Crystal record: ZnSnO3 (I4/mcm)

This crystal was derived from SrSnO3 (I4/mcm) by replacing Sr by Zn.

How was it computed?
We optimised the atoms and lattice with plane-wave HSE06 in VASP, keeping the symmetry. For comparison we relaxed it with r2SCAN (VASP) and the machine-learned potential SevenNet-0.

Computing times, on virtual CPUs of a shared Intel Xeon server
Method | k-points | One run
HSE06 (VASP) | 3×3×3 | 6.8 min on 8 CPUs
r2SCAN (VASP) | 7×7×7 | 3.1 min on 6 CPUs
revTPSS (VASP) | 7×7×7 | 11 min on 1 CPU
M06-2X (VASP) | 4×4×4 | 17 min on 16 CPUs
SevenNet-0 | n/a | under 1 s on 1 CPU
One run is the wall time to compute the 10-atom cell from scratch, at fixed geometry with those k-points, plus any analysis of its bands, orbitals and charges, which differs between methods. Semilocal runs correct the energies, forces and stresses of HSE06 (VASP) for a coarse k-mesh, and a single run's time leaves them out.

A machine-learned potential finds that this structure, once disturbed, distorts and gains at least 288 meV per atom. The HSE06 k-mesh is coarse, which can put its gap about 0.05 eV off.

Where are the atoms?
data_ZnSnO3
_symmetry_space_group_name_H-M 'I4/mcm'
_symmetry_Int_Tables_number 140
_cell_length_a 5.526
_cell_length_b 5.526
_cell_length_c 7.672
_cell_angle_alpha 90
_cell_angle_beta 90
_cell_angle_gamma 90
loop_
_atom_site_label
_atom_site_fract_x
_atom_site_fract_y
_atom_site_fract_z
O1 0 0 0.25
O2 0.3409 0.1591 0
Zn1 0 0.5 0.25
Sn1 0 0 0

What does the calculation predict?
Method | Band gap (eV) | Formation energy (eV/atom) | Volume per atom (Å³) | Harmonic-mean electron mass (m_e)
HSE06 | 2.17 | −1.274 | 11.71 | n/a
r2SCAN | 1.12 | −1.416 | 11.76 | 0.187
SevenNet-0 | n/a | −1.244 | 12.24 | n/a

In HSE06 the gap is indirect; the conduction edge is mainly Zn s and O s. M06-2X typically makes a semiconductor's gap 2.3 eV too wide. The hybrid M06-2X in the program VASP disagrees on the band gap, giving 5.50 eV. Local-orbital AM05 in the program SIESTA disagrees on the band gap, giving 0.36 eV.

What has been measured?
A sample of this composition has been made, with a cell that fits R3c (quoted by Fan et al., 2014).

What is known of its stability?
At 0 K, GAM in the program VASP finds it unstable, with imaginary vibration at the zone centre (down to 296i cm⁻¹).